Relaxed structures: In3AlN4

In In3AlN4, a fraction x of the Al atoms was replaced by Ga. Every composition used one cell of 16 atoms with 2 of these sites, and the atoms and the lattice relaxed.

In6AlGaN8 (Cm), unstable to distortion according to a learned potential, relaxed in PBEsol (Quantum ESPRESSO):
{"group": "Cm", "cell": {"a": 10.131, "b": 4.557, "c": 9.038, "beta": 116.68}, "sites": [["Al", "2a", 0.122, 0.5, 0.1832], ["Ga", "2a", 0.3792, 0, 0.818], ["In", "2a", 0.1251, 0, 0.4358], ["In", "2a", 0.1254, 0, 0.9398], ["In", "2a", 0.1272, 0.5, 0.6924], ["In", "2a", 0.3725, 0, 0.3086], ["In", "2a", 0.3726, 0.5, 0.5627], ["In", "2a", 0.3763, 0.5, 0.0618], ["N", "2a", 0.1179, 0.5, 0.9517], ["N", "2a", 0.1183, 0.5, 0.4133], ["N", "2a", 0.1264, 0, 0.1889], ["N", "2a", 0.1378, 0, 0.6932], ["N", "2a", 0.3553, 0.5, 0.3036], ["N", "2a", 0.3731, 0.5, 0.8103], ["N", "2a", 0.3806, 0, 0.581], ["N", "2a", 0.3902, 0, 0.0559]]}

In3GaN4 (C2/m), unstable to distortion according to a learned potential, relaxed in PBEsol (Quantum ESPRESSO):
{"group": "C2/m", "cell": {"a": 10.16, "b": 4.573, "c": 9.063, "beta": 116.62}, "sites": [["Ga", "4i", 0.1222, 0.5, 0.1833], ["In", "4i", 0.124, 0, 0.9388], ["In", "4i", 0.1262, 0, 0.4366], ["In", "4i", 0.1271, 0.5, 0.6914], ["N", "4i", 0.1158, 0.5, 0.9468], ["N", "4i", 0.1196, 0.5, 0.4196], ["N", "4i", 0.1269, 0, 0.1893], ["N", "4i", 0.1378, 0, 0.6933]]}
